Relaxed structures: LaZnSbO

One point defect at a time was put into LaZnSbO: Zn vacancy; Sb vacancy. The perfect cell has 32 atoms. Its lattice was held, and the atoms relaxed.

LaZnSbO (P4/nmm), relaxed in PBE (Quantum ESPRESSO):
{"group": "P4/nmm", "origin": 2, "cell": {"a": 4.248, "c": 9.63}, "sites": [["La", "2c", 0.25, 0.25, 0.12], ["O", "2a", 0.25, 0.75, 0], ["Sb", "2c", 0.25, 0.25, 0.6801], ["Zn", "2b", 0.25, 0.75, 0.5]]}

A neutral Zn vacancy in LaZnSbO (P4/nmm), 32-atom cell, relaxed in r2SCAN (VASP):
{"group": "I-4m2", "cell": {"a": 8.452, "c": 19.21}, "sites": [["La", "8i", 0, 0.2469, 0.4393], ["La", "8i", 0, 0.2518, 0.9414], ["O", "2a", 0, 0, 0], ["O", "2b", 0, 0, 0.5], ["O", "4f", 0, 0.5, 0.0027], ["O", "8g", 0.2495, 0.2495, 0.5], ["Sb", "8i", 0, 0.2455, 0.1647], ["Sb", "8i", 0, 0.261, 0.6609], ["Zn", "2c", 0, 0.5, 0.25], ["Zn", "4e", 0, 0, 0.2574], ["Zn", "8h", 0.2376, 0.2624, 0.75]]}

A neutral Zn vacancy in LaZnSbO (P4/nmm), 32-atom cell, relaxed in PBE (Quantum ESPRESSO):
{"group": "I-4m2", "cell": {"a": 8.495, "c": 19.26}, "sites": [["La", "8i", 0, 0.248, 0.1918], ["La", "8i", 0, 0.2534, 0.6893], ["O", "2c", 0, 0.5, 0.25], ["O", "2d", 0, 0.5, 0.75], ["O", "4e", 0, 0, 0.2532], ["O", "8h", 0.2493, 0.2507, 0.75], ["Sb", "8i", 0, 0.2371, 0.9098], ["Sb", "8i", 0, 0.2556, 0.414], ["Zn", "2b", 0, 0, 0.5], ["Zn", "4f", 0, 0.5, 0.5086], ["Zn", "8g", 0.2374, 0.2374, 0]]}

A neutral Sb vacancy in LaZnSbO (P4/nmm), 32-atom cell, relaxed in r2SCAN (VASP):
{"group": "I4mm", "cell": {"a": 8.452, "c": 19.21}, "sites": [["La", "2a", 0, 0, 0.0609], ["La", "2a", 0, 0, 0.5565], ["La", "4b", 0, 0.5, 0.059], ["La", "8c", 0.2463, 0.2463, 0.9377], ["O", "8d", 0, 0.2473, 0.4958], ["O", "8d", 0, 0.2494, 0.999], ["Sb", "2a", 0, 0, 0.8357], ["Sb", "4b", 0, 0.5, 0.3369], ["Sb", "8c", 0.2441, 0.2441, 0.1632], ["Zn", "8d", 0, 0.2197, 0.2613], ["Zn", "8d", 0, 0.2533, 0.7468]]}

A neutral Sb vacancy in LaZnSbO (P4/nmm), 32-atom cell, relaxed in PBE (Quantum ESPRESSO):
{"group": "I4mm", "cell": {"a": 8.495, "c": 19.26}, "sites": [["La", "2a", 0, 0, 0.0609], ["La", "2a", 0, 0, 0.5561], ["La", "4b", 0, 0.5, 0.059], ["La", "8c", 0.2461, 0.2461, 0.9379], ["O", "8d", 0, 0.2473, 0.4956], ["O", "8d", 0, 0.2493, 0.9991], ["Sb", "2a", 0, 0, 0.8366], ["Sb", "4b", 0, 0.5, 0.3382], ["Sb", "8c", 0.2436, 0.2436, 0.162], ["Zn", "8d", 0, 0.2208, 0.2621], ["Zn", "8d", 0, 0.2535, 0.7465]]}
